Relaxed structures: ScNbO4

Shear strain was applied to ScNbO4 between [100] and [001]. The strain is the decrease of the right angle between them, in hundredths of a radian. Indices refer to the conventional cell of the ordered crystal (Cmmm). On the tetragonal axes of the simpler crystal in which Sc and Nb aren't told apart, [001] is of the type <001> and [100] is of the type <110>. Only the atoms relaxed in the strained cells.

ScNbO4 (Cmmm), unstable to distortion according to a learned potential, relaxed in PBEsol (GPAW):
{"group": "Cmmm", "cell": {"a": 6.637, "b": 6.823, "c": 3.105}, "sites": [["Nb", "2c", 0, 0.5, 0.5], ["O", "4h", 0.2068, 0, 0.5], ["O", "4i", 0, 0.313, 0], ["Sc", "2a", 0, 0, 0]]}

ScNbO4 (Cmmm), unstable to distortion according to a learned potential, relaxed in AM05 (VASP):
{"group": "Cmmm", "cell": {"a": 6.684, "b": 6.886, "c": 3.126}, "sites": [["Nb", "2c", 0, 0.5, 0.5], ["O", "4h", 0.205, 0, 0.5], ["O", "4i", 0, 0.3119, 0], ["Sc", "2a", 0, 0, 0]]}

ScNbO4 (Cmmm), unstable to distortion according to a learned potential, relaxed in SCAN (VASP):
{"group": "Cmmm", "cell": {"a": 6.65, "b": 6.833, "c": 3.123}, "sites": [["Nb", "2c", 0, 0.5, 0.5], ["O", "4h", 0.2071, 0, 0.5], ["O", "4i", 0, 0.3131, 0], ["Sc", "2a", 0, 0, 0]]}

ScNbO4 (Cmmm), +1.2% shear strain between [100] and [001], relaxed in r2SCAN (VASP):
{"group": "C2/m", "cell": {"a": 6.665, "b": 6.855, "c": 3.129, "beta": 90.69}, "sites": [["Nb", "2d", 0, 0.5, 0.5], ["O", "4g", 0, 0.3135, 0], ["O", "4i", 0.2072, 0, 0.5015], ["Sc", "2a", 0, 0, 0]]}

ScNbO4 (Cmmm), +1.2% shear strain between [100] and [001], relaxed in PBEsol (GPAW):
{"group": "C2/m", "cell": {"a": 6.637, "b": 6.823, "c": 3.105, "beta": 90.69}, "sites": [["Nb", "2d", 0, 0.5, 0.5], ["O", "4g", 0, 0.313, 0], ["O", "4i", 0.2068, 0, 0.5017], ["Sc", "2a", 0, 0, 0]]}

ScNbO4 (Cmmm), +1.2% shear strain between [100] and [001], relaxed in AM05 (VASP):
{"group": "C2/m", "cell": {"a": 6.684, "b": 6.886, "c": 3.126, "beta": 90.69}, "sites": [["Nb", "2d", 0, 0.5, 0.5], ["O", "4g", 0, 0.3119, 0], ["O", "4i", 0.205, 0, 0.5016], ["Sc", "2a", 0, 0, 0]]}

ScNbO4 (Cmmm), +1.2% shear strain between [100] and [001], relaxed in SCAN (VASP):
{"group": "C2/m", "cell": {"a": 6.651, "b": 6.833, "c": 3.123, "beta": 90.69}, "sites": [["Nb", "2d", 0, 0.5, 0.5], ["O", "4g", 0, 0.3131, 0], ["O", "4i", 0.2071, 0, 0.5015], ["Sc", "2a", 0, 0, 0]]}

ScNbO4 (Cmmm), +2.4% shear strain between [100] and [001], relaxed in r2SCAN (VASP):
{"group": "C2/m", "cell": {"a": 6.666, "b": 6.855, "c": 3.13, "beta": 91.38}, "sites": [["Nb", "2d", 0, 0.5, 0.5], ["O", "4g", 0, 0.3134, 0], ["O", "4i", 0.2072, 0, 0.5031], ["Sc", "2a", 0, 0, 0]]}

ScNbO4 (Cmmm), +2.4% shear strain between [100] and [001], relaxed in PBEsol (GPAW):
{"group": "C2/m", "cell": {"a": 6.637, "b": 6.823, "c": 3.105, "beta": 91.38}, "sites": [["Nb", "2d", 0, 0.5, 0.5], ["O", "4g", 0, 0.313, 0], ["O", "4i", 0.2068, 0, 0.5033], ["Sc", "2a", 0, 0, 0]]}

ScNbO4 (Cmmm), +2.4% shear strain between [100] and [001], relaxed in AM05 (VASP):
{"group": "C2/m", "cell": {"a": 6.684, "b": 6.886, "c": 3.126, "beta": 91.38}, "sites": [["Nb", "2d", 0, 0.5, 0.5], ["O", "4g", 0, 0.3119, 0], ["O", "4i", 0.2051, 0, 0.5032], ["Sc", "2a", 0, 0, 0]]}

ScNbO4 (Cmmm), +2.4% shear strain between [100] and [001], relaxed in SCAN (VASP):
{"group": "C2/m", "cell": {"a": 6.651, "b": 6.833, "c": 3.123, "beta": 91.38}, "sites": [["Nb", "2d", 0, 0.5, 0.5], ["O", "4g", 0, 0.3131, 0], ["O", "4i", 0.2071, 0, 0.503], ["Sc", "2a", 0, 0, 0]]}

ScNbO4 (Cmmm), +3.6% shear strain between [100] and [001], relaxed in r2SCAN (VASP):
{"group": "C2/m", "cell": {"a": 6.666, "b": 6.855, "c": 3.13, "beta": 92.06}, "sites": [["Nb", "2d", 0, 0.5, 0.5], ["O", "4g", 0, 0.3134, 0], ["O", "4i", 0.2073, 0, 0.5046], ["Sc", "2a", 0, 0, 0]]}

ScNbO4 (Cmmm), +3.6% shear strain between [100] and [001], relaxed in PBEsol (GPAW):
{"group": "C2/m", "cell": {"a": 6.638, "b": 6.823, "c": 3.105, "beta": 92.06}, "sites": [["Nb", "2d", 0, 0.5, 0.5], ["O", "4g", 0, 0.3129, 0], ["O", "4i", 0.2069, 0, 0.505], ["Sc", "2a", 0, 0, 0]]}

ScNbO4 (Cmmm), +3.6% shear strain between [100] and [001], relaxed in AM05 (VASP):
{"group": "C2/m", "cell": {"a": 6.685, "b": 6.886, "c": 3.127, "beta": 92.06}, "sites": [["Nb", "2d", 0, 0.5, 0.5], ["O", "4g", 0, 0.3119, 0], ["O", "4i", 0.2052, 0, 0.5048], ["Sc", "2a", 0, 0, 0]]}

ScNbO4 (Cmmm), +3.6% shear strain between [100] and [001], relaxed in SCAN (VASP):
{"group": "C2/m", "cell": {"a": 6.652, "b": 6.833, "c": 3.124, "beta": 92.06}, "sites": [["Nb", "2d", 0, 0.5, 0.5], ["O", "4g", 0, 0.313, 0], ["O", "4i", 0.2072, 0, 0.5046], ["Sc", "2a", 0, 0, 0]]}
